Magnetic moments of Nd2Mn2In (P4/mbm)

The starting structure is that of Dy2Ni2Sn (P4/mbm), with Dy replaced by Nd, Ni replaced by Mn, and Sn replaced by In.

Method
VASP relaxed the atoms and the lattice in PBE, with PBE PAW potentials (Mn_pv, In_d, Nd_3), a 520 eV cutoff, Gaussian smearing of 0.1 eV and 4×4×6 k-points along the computed cell's own vectors. The spins are collinear and spin–orbit coupling is left out, so no moment has an orbital part. An atom's moment is the part within a sphere round it, so the atoms' moments needn't add up to the cell's. In a test, such moments on V to Ni lay typically 0.2 to 0.4 μB from measured ordered moments. In a test, a search of spin orders like the one below ended with antiparallel spins for three in four known antiferromagnets, and with parallel ones for seven in eight ferromagnets.

Computing times, on virtual CPUs of a shared Intel Xeon server
Method | k-points | Work | Runs | Total CPU time
PBE (VASP) | 4×4×6 | 1 cell of 10 atoms, relaxed | 8 | 8.2 h
A total includes any relaxation, mostly from another method's geometry, and further runs for band edges, spin states, other properties or references, whose cells and meshes can differ.

The 4f electrons of Nd are frozen in the core, as in Nd³⁺, so no computed moment includes theirs. By Hund's rules the free ion has 3.27 μB, from spin and orbit together, and a crystal's field can lower that. The PBE formation energy is against the pure elements, each relaxed by the same method, and has no fitted corrections. In a test on known compounds, such values lay typically 0.05 eV per atom from measured enthalpies, and over 0.18 in one case of ten. It doesn't show whether the crystal is stable against other compounds.

Structure
The crystal is tetragonal (P4/mbm). Its 10-atom cell in JSON:
{"lattice_angstrom": [[7.5589, 0.0, 0.0], [0.0, 7.5589, 0.0], [0.0, 0.0, 4.1586]], "species": ["Mn", "Mn", "Mn", "Mn", "In", "In", "Nd", "Nd", "Nd", "Nd"], "fractional": [[0.8797, 0.3797, 0.0], [0.1203, 0.6203, 0.0], [0.3797, 0.1203, 0.0], [0.6203, 0.8797, 0.0], [0.5, 0.5, 0.0], [0.0, 0.0, 0.0], [0.6748, 0.1748, 0.5], [0.3252, 0.8252, 0.5], [0.1748, 0.3252, 0.5], [0.8252, 0.6748, 0.5]]}

Spin moments in μB, without the 4f electrons of Nd, in the same order of atoms:
PBE: 3.18 3.18 3.18 3.18 −0.08 −0.08 −0.25 −0.25 −0.25 −0.25

Results
Net spin moment of the 10-atom cell, without the 4f electrons of Nd: PBE gives 11.05 μB
Formation energy: PBE gives 0.009 eV/atom
Volume: PBE gives 23.76 Å³ per atom

In PBE the state given has parallel spins, and no gap or one of under 0.1 eV. Its spins started with sizes of 4 μB on Mn. The crystal was first relaxed from a start with parallel spins, and two other patterns of signs were then tried at that geometry. The first state is the one given. The nearest other had antiparallel spins that cancel, and lay 66 meV per atom of Mn above it. An order that wasn't tried may lie lower. The relaxation kept the symmetry of the atoms and their starting spins. Any distortions of under 0.02 Å were then averaged out.